Monoclinic Hf4Cr3N7 from first principles

This crystal was modelled from Zr4Cr3N7 (C2/m; itself made from ZrN by substitution) by replacing Zr by Hf.

VASP relaxed the cell in PBEsol, with PBE PAW potentials (N, Cr_pv, Hf_pv), a 520 eV cutoff, Gaussian smearing of 0.1 eV. That geometry also served for the hybrid HSE03 (VASP) and r2SCAN (VASP). A copy was also relaxed with the machine-learned potential SevenNet-l3i5.

Computing times, on virtual CPUs of a shared Intel Xeon server
Method | k-points | One run
PBEsol (VASP) | 7×7×4 | 3.3 min on 8 CPUs
r2SCAN (VASP) | 7×7×4 | 16 min on 16 CPUs
HSE03 (VASP) | 4×4×3 | 76 min on 16 CPUs
SevenNet-l3i5 | n/a | 1.3 s on 1 CPU
One run is the wall time to compute the 14-atom cell from scratch, at fixed geometry with those k-points, plus any analysis of its bands, orbitals and charges, which differs between methods.

The density of states is a broadened average over interpolated bands, and can be 20% or more from the value at the Fermi level itself. The spins were started parallel, and another order may lie lower.

The crystal is monoclinic, C2/m (No. 12), with a = 9.616 Å, b = 4.389 Å, c = 6.925 Å, β = 98.4°. Its sites are N 4i (0.148, 0, 0.432), 4i (0.434, 0, 0.292), 4i (0.710, 0, 0.144), 2a (0, 0, 0); Cr 2b (0, 1/2, 0), 4i (0.356, 0, 0.573); Hf 4i (0.215, 0, 0.151), 4i (0.070, 0, 0.708).

At 0 K, SevenNet-l3i5 finds it unstable, with imaginary vibration at the zone centre (down to 83i cm⁻¹).

Property | Method and value
Formation energy (eV/atom) | PBEsol gives −1.368, SevenNet-l3i5 gives −1.159
Spin moment per atom (μB) | PBEsol gives 0.50, HSE03 gives 0.57, r2SCAN gives 0.58
Volume per atom (Å³) | PBEsol gives 10.33, SevenNet-l3i5 gives 10.63
Density of states within 0.4 eV of E_F (states/eV per atom) | PBEsol gives 0.34, r2SCAN gives 0.27

It has no band gap in PBEsol, and the states at the Fermi level are mainly Cr d.